Computed properties of SnCdZn6Se8 (P-42m)

This crystal was modelled from PbCdZn6Se8 (P-42m; itself made from CdZn3S4 by substitution) by replacing Pb by Sn.

We optimised the atoms and lattice with plane-wave HSE06 in our DFT code, keeping the symmetry. We then ran PBEsol+U (VASP; U = 5 eV on Zn d) on the result. For comparison we relaxed it with r2SCAN (our DFT code) and the machine-learned potential PET-OMat-S.

Computing times, on virtual CPUs of a shared AMD EPYC server
Method | k-points | One run
HSE06 (our DFT code) | 4×4×2 | 96 s on 4 CPUs
HSE06 (VASP) | 3×3×2 | not given
r2SCAN (our DFT code) | 4×4×2 | 62 s on 1 CPU
PBEsol+U (VASP) | 4×4×2 | not given
LMBJ (VASP) | 4×4×2 | not given
HSE12s (VASP) | 2×2×1 | not given
PET-OMat-S | n/a | under 1 s on 1 CPU
One run is the wall time to compute the 16-atom cell from scratch, at fixed geometry with those k-points, plus any analysis of its bands, orbitals and charges, which differs between methods. Semilocal runs correct the energies, forces and stresses of HSE06 (VASP) for a coarse k-mesh, and a single run's time leaves them out.

{"space_group": "P-42m (No. 111)", "abc_angstrom": [5.888, 5.888, 11.801], "angles": [90, 90, 90], "sites": [["Zn", "1b", 0.5, 0.5, 0.5], ["Zn", "4m", 0, 0.5, 0.243], ["Zn", "1d", 0.5, 0.5, 0], ["Se", "4n", 0.2758, 0.2758, 0.3587], ["Se", "4n", 0.2592, 0.7408, 0.1265], ["Cd", "1a", 0, 0, 0], ["Sn", "1c", 0, 0, 0.5]]}

Zn has 4 Se at 2.50 Å; Cd has 4 Se at 2.62 Å; Sn has 4 Se at 2.84 Å.

Property | HSE06 | r2SCAN | PBEsol+U | PET-OMat-S
Band gap (eV) | 0.66 | 0.29 | 0.04 | n/a
Formation energy (eV/atom) | −0.710 | −0.687 | n/a | −0.592
Volume per atom (Å³) | 25.57 | 25.18 | n/a | 26.12
Highest TO phonon at Γ (cm⁻¹) | n/a | n/a | n/a | 208

In HSE06 the gap is indirect; the conduction edge is mainly Zn s and Se s. LMBJ in the program VASP disagrees on the band gap, giving 1.01 eV.

At 0 K, PBEsol in our DFT code finds it unstable against strain.